SnNi3S4 (P-43m)

This crystal was modelled from MnNi3S4 (P-43m) by replacing Mn by Sn.

We optimised the atoms and lattice with plane-wave r2SCAN in VASP, keeping the symmetry. For comparison we relaxed it with PBEsol (VASP), the machine-learned potential PET-OMat-S and LAK (VASP).

Computing times, on virtual CPUs of a shared Intel Xeon server
Method | k-points | One run
r2SCAN (VASP) | 8×8×8 | not given
r2SCAN (GPAW) | 8×8×8 | 6.2 min on 8 CPUs
PBEsol (VASP) | 8×8×8 | not given
LAK (VASP) | 8×8×8 | not given
PET-OMat-S | n/a | under 1 s on 1 CPU
PBEsol+DMFT (w2dynamics) | 10×10×10 | not given
One run is the wall time to compute the 8-atom cell from scratch, at fixed geometry with those k-points, plus any analysis of its bands, orbitals and charges, which differs between methods. DMFT's k-points and times are for primitive cells, which can have fewer atoms, and one run covers its bands and all the iterations of its loop.

The properties listed below are for a state with no moment on Ni. The formation energy's elemental references include the S8 molecule. The density of states is a broadened average over interpolated bands, and can be 20% or more from the value at the Fermi level itself.

data_SnNi3S4
_symmetry_space_group_name_H-M 'P-43m'
_symmetry_Int_Tables_number 215
_cell_length_a 5.176
_cell_length_b 5.176
_cell_length_c 5.176
_cell_angle_alpha 90
_cell_angle_beta 90
_cell_angle_gamma 90
loop_
_atom_site_label
_atom_site_fract_x
_atom_site_fract_y
_atom_site_fract_z
S1 0.2244 0.2244 0.2244
Sn1 0.5 0.5 0.5
Ni1 0 0.5 0.5

Property | r2SCAN | PBEsol | PET-OMat-S | LAK
Formation energy (eV/atom) | −0.095 | −0.109 | −0.038 | −0.099
Volume per atom (Å³) | 17.33 | 16.40 | 17.55 | 18.76
Bulk modulus (GPa) | 53 | 61 | 41 | n/a
Density of states at E_F (states/eV per atom) | 0.88 | 0.89 | n/a | 0.91
Shear modulus (GPa) | 25 | 29 | 18 | n/a
Debye temperature from elasticity (K) | 284 | 304 | 240 | n/a

It has no band gap in r2SCAN, and the states at the Fermi level are mainly Ni d and S p. GAM in the program VASP disagrees on the formation energy, giving 0.107 eV/atom. The hybrid HSE06 in the program VASP has no result, as it failed a test of convergence. Dynamical mean-field theory (PBEsol+DMFT in w2dynamics; U = 8.5 eV and J = 0.93 eV on Ni d; a static U of 3 eV on S p) describes the paramagnet at 600 K. Such results depend on U and J, and some true Mott insulators stay metals. The paramagnet is a Fermi liquid. It has a mass enhancement of 1.8 and no large unscreened d moment.

At 0 K, PBEsol finds no imaginary vibration at the zone centre.